Relaxed structures: C4H7BrINS2

In C4H7BrINS2, every S atom was replaced by O, Se or Te. Each began in the structure of C4H7BrINS2, and the atoms and the lattice relaxed within its symmetry.

C4H7BrINS2 (Cc), relaxed in HSE06:
{"group": "Cc", "cell": {"a": 16.778, "b": 6.017, "c": 13.359, "beta": 126.65}, "sites": [["Br", "4a", 0.0697, 0.0391, 0.9065], ["C", "4a", 0.3193, 0.3685, 0.8676], ["C", "4a", 0.3395, 0.1206, 0.7388], ["C", "4a", 0.4401, 0.0875, 0.9708], ["C", "4a", 0.4722, 0.2443, 0.0774], ["H", "4a", 0.002, 0.4545, 0.4682], ["H", "4a", 0.0339, 0.1508, 0.6003], ["H", "4a", 0.2658, 0.1768, 0.6617], ["H", "4a", 0.3402, 0.0606, 0.241], ["H", "4a", 0.3944, 0.1799, 0.7261], ["H", "4a", 0.4079, 0.0665, 0.4758], ["H", "4a", 0.4919, 0.1591, 0.161], ["I", "4a", 0.155, 0.2294, 0.3313], ["N", "4a", 0.3641, 0.2028, 0.8558], ["S", "4a", 0.2259, 0.4837, 0.244], ["S", "4a", 0.3658, 0.4227, 0.0206]]}

C4H7BrINO2 (Cc), relaxed in PBEsol:
{"group": "Cc", "cell": {"a": 14.757, "b": 5.753, "c": 12.562, "beta": 121.85}, "sites": [["Br", "4a", 0.4288, 0.3308, 0.6078], ["C", "4a", 0.1616, 0.0126, 0.4358], ["C", "4a", 0.1909, 0.0841, 0.6286], ["C", "4a", 0.2357, 0.176, 0.0248], ["C", "4a", 0.3332, 0.193, 0.2624], ["H", "4a", 0.09, 0.0535, 0.8513], ["H", "4a", 0.1974, 0.3491, 0.0055], ["H", "4a", 0.2033, 0.1347, 0.4085], ["H", "4a", 0.3089, 0.3717, 0.2683], ["H", "4a", 0.31, 0.1906, 0.0243], ["H", "4a", 0.3382, 0.0885, 0.3385], ["H", "4a", 0.4124, 0.1981, 0.2733], ["I", "4a", 0.0593, 0.4905, 0.6576], ["N", "4a", 0.2575, 0.0882, 0.1443], ["O", "4a", 0.1279, 0.1428, 0.5081], ["O", "4a", 0.1856, 0.1837, 0.7138]]}

C4H7BrINO2 (Cc), relaxed in r2SCAN:
{"group": "Cc", "cell": {"a": 14.746, "b": 5.779, "c": 12.23, "beta": 120.55}, "sites": [["Br", "4a", 0.0757, 0.339, 0.3935], ["C", "4a", 0.164, 0.1686, 0.7328], ["C", "4a", 0.2632, 0.1759, 0.9744], ["C", "4a", 0.3073, 0.0967, 0.3718], ["C", "4a", 0.3425, 0.0021, 0.0693], ["H", "4a", 0.087, 0.1698, 0.7252], ["H", "4a", 0.1603, 0.0587, 0.6586], ["H", "4a", 0.1845, 0.3446, 0.721], ["H", "4a", 0.1914, 0.1852, 0.9793], ["H", "4a", 0.2959, 0.3502, 0.9858], ["H", "4a", 0.3083, 0.1108, 0.61], ["H", "4a", 0.4139, 0.0804, 0.1448], ["I", "4a", 0.4414, 0.4888, 0.8446], ["N", "4a", 0.2416, 0.0762, 0.8545], ["O", "4a", 0.3108, 0.2072, 0.2867], ["O", "4a", 0.3717, 0.1428, 0.4946]]}

C4H7BrINSe2 (Cc), relaxed in PBEsol:
{"group": "Cc", "cell": {"a": 16.187, "b": 5.933, "c": 12.396, "beta": 127.49}, "sites": [["Br", "4a", 0.0641, 0.0565, 0.9198], ["C", "4a", 0.3187, 0.3695, 0.8631], ["C", "4a", 0.343, 0.1237, 0.7263], ["C", "4a", 0.435, 0.0609, 0.9742], ["C", "4a", 0.4777, 0.2086, 0.0965], ["H", "4a", 0.0438, 0.1881, 0.6217], ["H", "4a", 0.2658, 0.1834, 0.6386], ["H", "4a", 0.3435, 0.0619, 0.2238], ["H", "4a", 0.3913, 0.0861, 0.4713], ["H", "4a", 0.404, 0.1914, 0.7209], ["H", "4a", 0.4976, 0.0031, 0.4712], ["H", "4a", 0.4991, 0.1156, 0.1868], ["I", "4a", 0.1523, 0.2016, 0.324], ["N", "4a", 0.3632, 0.1951, 0.8518], ["Se", "4a", 0.2242, 0.4464, 0.2154], ["Se", "4a", 0.3644, 0.4195, 0.0415]]}

C4H7BrINSe2 (Cc), relaxed in r2SCAN:
{"group": "Cc", "cell": {"a": 16.25, "b": 5.983, "c": 12.527, "beta": 126.21}, "sites": [["Br", "4a", 0.0615, 0.0613, 0.9164], ["C", "4a", 0.3184, 0.3607, 0.8644], ["C", "4a", 0.3437, 0.1147, 0.7295], ["C", "4a", 0.4371, 0.0617, 0.9734], ["C", "4a", 0.4759, 0.2084, 0.0925], ["H", "4a", 0.0397, 0.1876, 0.6167], ["H", "4a", 0.2657, 0.1546, 0.6468], ["H", "4a", 0.3537, 0.0659, 0.2348], ["H", "4a", 0.3975, 0.1945, 0.7162], ["H", "4a", 0.398, 0.088, 0.4728], ["H", "4a", 0.4955, 0.1156, 0.179], ["H", "4a", 0.4991, 0.0092, 0.9684], ["I", "4a", 0.1513, 0.2068, 0.3241], ["N", "4a", 0.3636, 0.1903, 0.8531], ["Se", "4a", 0.2244, 0.4613, 0.2202], ["Se", "4a", 0.3624, 0.4123, 0.0387]]}

C4H7BrINTe2 (Cc), relaxed in PBEsol:
{"group": "Cc", "cell": {"a": 17.308, "b": 6.233, "c": 12.62, "beta": 131.65}, "sites": [["Br", "4a", 0.0628, 0.0412, 0.9142], ["C", "4a", 0.3198, 0.3766, 0.8597], ["C", "4a", 0.3388, 0.141, 0.7234], ["C", "4a", 0.4304, 0.069, 0.9756], ["C", "4a", 0.4874, 0.1979, 0.1096], ["H", "4a", 0.0131, 0.3991, 0.7005], ["H", "4a", 0.0533, 0.2127, 0.6363], ["H", "4a", 0.2638, 0.2061, 0.6286], ["H", "4a", 0.3341, 0.0356, 0.216], ["H", "4a", 0.3828, 0.0596, 0.4683], ["H", "4a", 0.4016, 0.197, 0.7282], ["H", "4a", 0.4845, 0.0073, 0.4686], ["I", "4a", 0.1571, 0.1989, 0.3141], ["N", "4a", 0.3602, 0.2073, 0.8504], ["Te", "4a", 0.2188, 0.4154, 0.1877], ["Te", "4a", 0.3789, 0.4348, 0.066]]}

C4H7BrINTe2 (Cc), relaxed in r2SCAN:
{"group": "Cc", "cell": {"a": 17.738, "b": 6.231, "c": 12.829, "beta": 130.86}, "sites": [["Br", "4a", 0.0591, 0.0471, 0.9125], ["C", "4a", 0.3202, 0.3693, 0.8624], ["C", "4a", 0.3382, 0.1355, 0.7258], ["C", "4a", 0.4326, 0.0692, 0.9745], ["C", "4a", 0.4871, 0.2, 0.1046], ["H", "4a", 0.0137, 0.3967, 0.6932], ["H", "4a", 0.0479, 0.2069, 0.6263], ["H", "4a", 0.2654, 0.1947, 0.6358], ["H", "4a", 0.3366, 0.0392, 0.2222], ["H", "4a", 0.3902, 0.0627, 0.4714], ["H", "4a", 0.3965, 0.1942, 0.7264], ["H", "4a", 0.4839, 0.0012, 0.9637], ["I", "4a", 0.1582, 0.2029, 0.3168], ["N", "4a", 0.3605, 0.2044, 0.8518], ["Te", "4a", 0.2179, 0.4282, 0.1943], ["Te", "4a", 0.3796, 0.4272, 0.0653]]}

C4H7BrINSe2 (Cc), held on the lattice of C4H7BrINS2, relaxed in HSE06:
{"group": "Cc", "cell": {"a": 16.673, "b": 6.013, "c": 13.296, "beta": 126.4}, "sites": [["Br", "4a", 0.0651, 0.0496, 0.9074], ["C", "4a", 0.3192, 0.3652, 0.8656], ["C", "4a", 0.3455, 0.1228, 0.7406], ["C", "4a", 0.4359, 0.0724, 0.9706], ["C", "4a", 0.473, 0.2206, 0.0818], ["H", "4a", 0.0349, 0.1751, 0.6041], ["H", "4a", 0.2685, 0.1563, 0.6623], ["H", "4a", 0.3584, 0.0557, 0.247], ["H", "4a", 0.3962, 0.2073, 0.7267], ["H", "4a", 0.3976, 0.0754, 0.4709], ["H", "4a", 0.4931, 0.1291, 0.1642], ["H", "4a", 0.4968, 0.0184, 0.9673], ["I", "4a", 0.1523, 0.2133, 0.324], ["N", "4a", 0.3645, 0.198, 0.8565], ["Se", "4a", 0.2255, 0.463, 0.2288], ["Se", "4a", 0.3612, 0.4181, 0.0292]]}

C4H7BrINSe2 (Cc), held on the lattice of C4H7BrINS2, relaxed in PBEsol:
{"group": "Cc", "cell": {"a": 15.801, "b": 5.789, "c": 12.461, "beta": 125.87}, "sites": [["Br", "4a", 0.0638, 0.0724, 0.9229], ["C", "4a", 0.3164, 0.364, 0.8615], ["C", "4a", 0.3475, 0.1118, 0.7313], ["C", "4a", 0.4356, 0.0541, 0.9741], ["C", "4a", 0.4739, 0.2097, 0.0911], ["H", "4a", 0.0007, 0.4905, 0.9723], ["H", "4a", 0.0394, 0.1805, 0.6139], ["H", "4a", 0.2666, 0.1487, 0.6461], ["H", "4a", 0.3605, 0.076, 0.2367], ["H", "4a", 0.3925, 0.0983, 0.473], ["H", "4a", 0.4031, 0.201, 0.7187], ["H", "4a", 0.4948, 0.117, 0.1804], ["I", "4a", 0.1495, 0.1975, 0.3228], ["N", "4a", 0.3643, 0.1865, 0.853], ["Se", "4a", 0.2228, 0.4541, 0.2152], ["Se", "4a", 0.3563, 0.4188, 0.034]]}

C4H7BrINSe2 (Cc), held on the lattice of C4H7BrINS2, relaxed in r2SCAN:
{"group": "Cc", "cell": {"a": 15.767, "b": 5.904, "c": 12.43, "beta": 124.96}, "sites": [["Br", "4a", 0.0606, 0.0747, 0.9193], ["C", "4a", 0.3166, 0.3575, 0.8628], ["C", "4a", 0.3468, 0.1063, 0.7314], ["C", "4a", 0.4378, 0.0577, 0.9739], ["C", "4a", 0.4737, 0.2087, 0.0907], ["H", "4a", 0.0024, 0.494, 0.4699], ["H", "4a", 0.0383, 0.1844, 0.6143], ["H", "4a", 0.2668, 0.1363, 0.6495], ["H", "4a", 0.3621, 0.0749, 0.2402], ["H", "4a", 0.3985, 0.0951, 0.4741], ["H", "4a", 0.3995, 0.1941, 0.715], ["H", "4a", 0.4924, 0.1163, 0.1771], ["I", "4a", 0.1486, 0.2026, 0.3225], ["N", "4a", 0.3642, 0.1848, 0.8534], ["Se", "4a", 0.2231, 0.4653, 0.2182], ["Se", "4a", 0.3566, 0.4125, 0.0348]]}
